Relaxed structures: HfTiSe4

Films of HfTiSe4 with (110) faces were cut to different thicknesses. Each has the bulk's composition, and bare surfaces. Indices refer to the conventional cell of the ordered crystal (Imma). On the cubic axes of the simpler crystal in which Ti and Hf aren't told apart, (110) is of the type {100}. The in-plane lattice was held at the bulk's, and all atoms relaxed.

The (110) surface of HfTiSe4 (Imma), 5.2 Å film, relaxed in r2SCAN:
12
Lattice="7.4457 0.0039 0 -0.0196 7.4457 0 0 0 15.7041" pbc="T T F"
Se 3.634 3.626 6.302
Se 0.018 0.139 6.411
Se 3.621 0.194 6.427
Se 0.022 3.688 6.416
Ti 1.591 1.906 6.858
Hf 5.687 1.912 6.895
Hf 3.574 4.018 8.809
Ti 3.561 7.368 8.846
Se 1.863 1.946 9.278
Se 1.799 5.79 9.293
Se 5.349 5.805 9.288
Se 5.295 1.971 9.402

The (110) surface of HfTiSe4 (Imma), 5.2 Å film, relaxed in PBEsol:
12
Lattice="7.296 0 0 -0.0231 7.296 0 0 0 15.7041" pbc="T T F"
Se 3.569 3.556 6.274
Se 0.027 0.079 6.425
Se 3.551 0.155 6.43
Se 0.034 3.659 6.448
Ti 1.571 1.858 6.861
Hf 5.581 1.861 6.928
Hf 3.49 3.945 8.776
Ti 3.477 7.231 8.843
Se 1.791 1.909 9.275
Se 1.703 5.682 9.279
Se 5.283 5.7 9.256
Se 5.192 1.939 9.43

The (110) surface of HfTiSe4 (Imma), 7.7 Å film, relaxed in r2SCAN:
18
Lattice="7.4457 0.0039 0 -0.0196 7.4457 0 0 0 18.2863" pbc="T T F"
Se 0.023 0.207 6.251
Se 0.015 3.71 6.362
Se 3.616 3.682 6.478
Se 3.614 0.187 6.594
Ti 1.624 1.949 6.804
Hf 5.637 1.942 6.8
Se 1.718 5.755 8.95
Se 5.446 5.769 9.032
Ti 3.599 0.126 9.143
Hf 3.589 3.849 9.143
Se 1.732 1.928 9.254
Se 5.46 1.942 9.336
Ti 5.554 5.749 11.482
Hf 1.541 5.755 11.486
Se 3.583 0.065 11.692
Se 3.562 4.015 11.808
Se 7.163 3.987 11.924
Se 7.174 0.045 12.035

The (110) surface of HfTiSe4 (Imma), 7.7 Å film, relaxed in PBEsol:
18
Lattice="7.296 0 0 -0.0231 7.296 0 0 0 18.2863" pbc="T T F"
Se 0.035 0.154 6.282
Se 0.028 3.68 6.413
Se 3.549 3.64 6.492
Se 3.545 0.141 6.614
Ti 1.61 1.904 6.836
Hf 5.527 1.897 6.84
Se 1.639 5.639 8.92
Se 5.375 5.656 9.015
Ti 3.526 0.121 9.143
Hf 3.515 3.769 9.143
Se 1.655 1.883 9.272
Se 5.39 1.9 9.367
Hf 1.502 5.642 11.446
Ti 5.419 5.634 11.451
Se 3.508 0.102 11.673
Se 3.48 3.898 11.794
Se 7.001 3.859 11.873
Se 7.017 0.089 12.005

The (110) surface of HfTiSe4 (Imma), 10.3 Å film, relaxed in r2SCAN:
24
Lattice="7.4457 0.0039 0 -0.0196 7.4457 0 0 0 20.8684" pbc="T T F"
Se 0.005 0.212 6.225
Se -0.009 3.734 6.377
Se 3.593 3.678 6.412
Se 3.595 0.175 6.554
Ti 1.596 1.962 6.781
Hf 5.622 1.952 6.755
Ti 3.587 0.04 9.045
Hf 3.568 3.912 9.064
Se 1.696 5.775 9.104
Se 1.746 1.941 9.208
Se 5.419 5.783 9.165
Se 5.408 1.958 9.271
Se 7.229 0.143 11.597
Se 3.608 0.161 11.703
Se 7.205 3.926 11.661
Se 3.593 3.884 11.765
Hf 1.724 5.751 11.804
Ti 5.297 5.761 11.823
Hf 7.222 0.357 14.113
Ti 7.226 3.776 14.087
Se 5.433 5.77 14.314
Se 1.557 2.173 14.492
Se 1.489 5.774 14.456
Se 5.481 2.18 14.644

The (110) surface of HfTiSe4 (Imma), 10.3 Å film, relaxed in PBEsol:
24
Lattice="7.296 0 0 -0.0231 7.296 0 0 0 20.8684" pbc="T T F"
Se 0.014 0.141 6.316
Se 0.008 3.69 6.431
Se 3.526 3.633 6.456
Se 3.523 0.13 6.608
Ti 1.58 1.906 6.843
Hf 5.506 1.9 6.818
Ti 3.515 0.033 9.1
Hf 3.49 3.829 9.093
Se 1.608 5.67 9.101
Se 5.355 5.675 9.164
Se 1.668 1.905 9.259
Se 5.335 1.927 9.327
Se 7.095 0.173 11.541
Se 7.061 3.801 11.609
Se 3.547 0.205 11.704
Se 3.531 3.753 11.768
Hf 1.684 5.63 11.775
Ti 5.184 5.642 11.768
Ti 7.063 3.714 14.025
Hf 7.068 0.344 14.051
Se 5.281 5.651 14.261
Se 1.556 2.147 14.437
Se 1.487 5.665 14.412
Se 5.302 2.142 14.553

The (110) surface of HfTiSe4 (Imma), 12.9 Å film, relaxed in r2SCAN:
30
Lattice="7.4457 0.0039 0 -0.0196 7.4457 0 0 0 23.4506" pbc="T T F"
Se 0.017 0.223 6.197
Se 0.004 3.741 6.348
Se 3.606 3.688 6.386
Se 3.61 0.186 6.539
Hf 5.628 1.96 6.737
Ti 1.607 1.971 6.751
Ti 3.585 0.072 9.044
Hf 3.571 3.92 9.044
Se 1.698 5.787 9.044
Se 5.435 5.794 9.133
Se 1.745 1.953 9.187
Se 5.425 1.973 9.255
Se 3.599 0.154 11.658
Se 7.209 0.172 11.737
Se 3.577 3.929 11.714
Hf 1.66 5.771 11.725
Ti 5.383 5.773 11.725
Se 7.187 3.946 11.792
Se 5.361 2.128 14.196
Se 1.595 2.143 14.264
Se 5.332 5.752 14.318
Hf 7.215 0.18 14.406
Ti 7.201 4.028 14.406
Se 1.622 5.755 14.407
Ti 1.733 2.125 16.7
Hf 5.158 2.14 16.713
Se 7.177 3.914 16.912
Se 3.336 0.356 17.103
Se 7.18 0.412 17.065
Se 3.323 3.874 17.253

The (110) surface of HfTiSe4 (Imma), 12.9 Å film, relaxed in PBEsol:
30
Lattice="7.296 0 0 -0.0231 7.296 0 0 0 23.4506" pbc="T T F"
Se 0.03 0.157 6.298
Se 3.542 3.64 6.458
Se 0.023 3.7 6.455
Se 3.541 0.141 6.621
Ti 1.599 1.913 6.839
Hf 5.518 1.907 6.827
Ti 3.519 0.075 9.13
Hf 3.496 3.846 9.105
Se 1.615 5.667 9.069
Se 5.371 5.671 9.164
Se 1.669 1.9 9.262
Se 5.357 1.924 9.339
Se 3.528 0.201 11.693
Se 7.063 0.211 11.704
Se 3.504 3.801 11.747
Hf 1.624 5.654 11.725
Ti 5.272 5.654 11.725
Se 7.039 3.811 11.758
Se 5.21 2.088 14.111
Se 1.602 2.112 14.189
Hf 7.072 0.166 14.345
Ti 7.048 3.937 14.321
Se 5.173 5.638 14.286
Se 1.633 5.641 14.381
Ti 1.672 2.099 16.612
Hf 5.049 2.106 16.623
Se 7.026 3.871 16.83
Se 3.248 0.312 16.995
Se 7.025 0.372 16.993
Se 3.241 3.855 17.153
